Relaxed structures: HfZrCl8

In HfZrCl8, every Cl atom was replaced by H, F or I. Each began in the structure of HfZrCl8, and the atoms and the lattice relaxed within its symmetry.

HfZrCl8 (P2), relaxed in PBE+D3(BJ):
{"group": "P2", "cell": {"a": 6.209, "b": 7.43, "c": 6.344, "beta": 108.59}, "sites": [["Cl", "2e", 0.2308, 0.8633, 0.7531], ["Cl", "2e", 0.2443, 0.393, 0.7282], ["Cl", "2e", 0.2527, 0.6088, 0.2723], ["Cl", "2e", 0.2693, 0.1359, 0.2426], ["Hf", "1b", 0, 0.6637, 0.5], ["Zr", "1d", 0.5, 0.3344, 0.5]]}
